Relaxed structures: Ir3Ni5Ge2Si6

Biaxial strain was applied to Ir3Ni5Ge2Si6 in the (001) plane. Positive strain is tensile. Indices refer to the conventional cell of the ordered crystal (Pm). The atoms and the rest of the lattice relaxed, so that the only stress is the imposed one.

Ir3Ni5Ge2Si6 (Pm), -2% biaxial strain in the (001) plane, relaxed in PBE (VASP):
{"group": "Pm", "cell": {"a": 5.184, "b": 3.412, "c": 12.086, "beta": 90.17}, "sites": [["Ge", "1a", 0.6749, 0, 0.0357], ["Ge", "1b", 0.8269, 0.5, 0.2956], ["Ir", "1a", 0.0052, 0, 0.8914], ["Ir", "1a", 0.4952, 0, 0.357], ["Ir", "1b", 0.0132, 0.5, 0.102], ["Ni", "1a", 0.0015, 0, 0.4167], ["Ni", "1a", 0.503, 0, 0.8386], ["Ni", "1b", 0.4873, 0.5, 0.6535], ["Ni", "1b", 0.5022, 0.5, 0.1501], ["Ni", "1b", 0.9876, 0.5, 0.5974], ["Si", "1a", 0.1804, 0, 0.7032], ["Si", "1a", 0.2021, 0, 0.2098], ["Si", "1a", 0.6793, 0, 0.548], ["Si", "1b", 0.3101, 0.5, 0.4698], ["Si", "1b", 0.3179, 0.5, 0.9519], ["Si", "1b", 0.8133, 0.5, 0.7795]]}

Ir3Ni5Ge2Si6 (Pm), -1% biaxial strain in the (001) plane, relaxed in PBE (VASP):
{"group": "Pm", "cell": {"a": 5.237, "b": 3.447, "c": 11.952, "beta": 90.18}, "sites": [["Ge", "1a", 0.6752, 0, 0.0366], ["Ge", "1b", 0.8249, 0.5, 0.2965], ["Ir", "1a", 0.0062, 0, 0.8916], ["Ir", "1a", 0.4951, 0, 0.3565], ["Ir", "1b", 0.0123, 0.5, 0.1017], ["Ni", "1a", 0.0022, 0, 0.4166], ["Ni", "1a", 0.5036, 0, 0.8383], ["Ni", "1b", 0.4882, 0.5, 0.6542], ["Ni", "1b", 0.4999, 0.5, 0.1502], ["Ni", "1b", 0.9884, 0.5, 0.5966], ["Si", "1a", 0.1812, 0, 0.7022], ["Si", "1a", 0.199, 0, 0.2094], ["Si", "1a", 0.6802, 0, 0.549], ["Si", "1b", 0.3107, 0.5, 0.4686], ["Si", "1b", 0.3183, 0.5, 0.9514], ["Si", "1b", 0.8145, 0.5, 0.7806]]}

Ir3Ni5Ge2Si6 (Pm), +1% biaxial strain in the (001) plane, relaxed in PBE (VASP):
{"group": "Pm", "cell": {"a": 5.343, "b": 3.516, "c": 11.694, "beta": 90.19}, "sites": [["Ge", "1a", 0.6764, 0, 0.0385], ["Ge", "1b", 0.821, 0.5, 0.2986], ["Ir", "1a", 0.0075, 0, 0.8914], ["Ir", "1a", 0.4944, 0, 0.3559], ["Ir", "1b", 0.0115, 0.5, 0.1011], ["Ni", "1a", 0.003, 0, 0.4166], ["Ni", "1a", 0.504, 0, 0.8381], ["Ni", "1b", 0.4901, 0.5, 0.6556], ["Ni", "1b", 0.4965, 0.5, 0.1504], ["Ni", "1b", 0.9902, 0.5, 0.595], ["Si", "1a", 0.1836, 0, 0.6996], ["Si", "1a", 0.1935, 0, 0.2088], ["Si", "1a", 0.6824, 0, 0.551], ["Si", "1b", 0.3113, 0.5, 0.4663], ["Si", "1b", 0.3187, 0.5, 0.9501], ["Si", "1b", 0.8159, 0.5, 0.7829]]}

Ir3Ni5Ge2Si6 (Pm), +2% biaxial strain in the (001) plane, relaxed in PBE (VASP):
{"group": "Pm", "cell": {"a": 5.396, "b": 3.551, "c": 11.564, "beta": 90.19}, "sites": [["Ge", "1a", 0.677, 0, 0.0396], ["Ge", "1b", 0.8194, 0.5, 0.2998], ["Ir", "1a", 0.0077, 0, 0.8911], ["Ir", "1a", 0.4939, 0, 0.3557], ["Ir", "1b", 0.0114, 0.5, 0.1008], ["Ni", "1a", 0.0034, 0, 0.4168], ["Ni", "1a", 0.5037, 0, 0.8381], ["Ni", "1b", 0.4909, 0.5, 0.6564], ["Ni", "1b", 0.4953, 0.5, 0.1507], ["Ni", "1b", 0.9909, 0.5, 0.5941], ["Si", "1a", 0.185, 0, 0.698], ["Si", "1a", 0.1914, 0, 0.2083], ["Si", "1a", 0.6834, 0, 0.5522], ["Si", "1b", 0.3114, 0.5, 0.4652], ["Si", "1b", 0.3188, 0.5, 0.9492], ["Si", "1b", 0.8162, 0.5, 0.7841]]}

Ir3Ni5Ge2Si6 (Pm), +2% biaxial strain in the (001) plane, other dimensions held, relaxed in PBE (VASP):
{"group": "Pm", "cell": {"a": 5.396, "b": 3.551, "c": 11.823, "beta": 90.19}, "sites": [["Ge", "1a", 0.6794, 0, 0.0384], ["Ge", "1b", 0.8177, 0.5, 0.2982], ["Ir", "1a", 0.0063, 0, 0.8911], ["Ir", "1a", 0.4916, 0, 0.3564], ["Ir", "1b", 0.0133, 0.5, 0.1019], ["Ni", "1a", 0.0007, 0, 0.416], ["Ni", "1a", 0.5026, 0, 0.8393], ["Ni", "1b", 0.4928, 0.5, 0.6549], ["Ni", "1b", 0.4977, 0.5, 0.1493], ["Ni", "1b", 0.9927, 0.5, 0.5959], ["Si", "1a", 0.1851, 0, 0.7006], ["Si", "1a", 0.1951, 0, 0.2082], ["Si", "1a", 0.6834, 0, 0.5502], ["Si", "1b", 0.3103, 0.5, 0.4658], ["Si", "1b", 0.3151, 0.5, 0.9504], ["Si", "1b", 0.8162, 0.5, 0.7833]]}
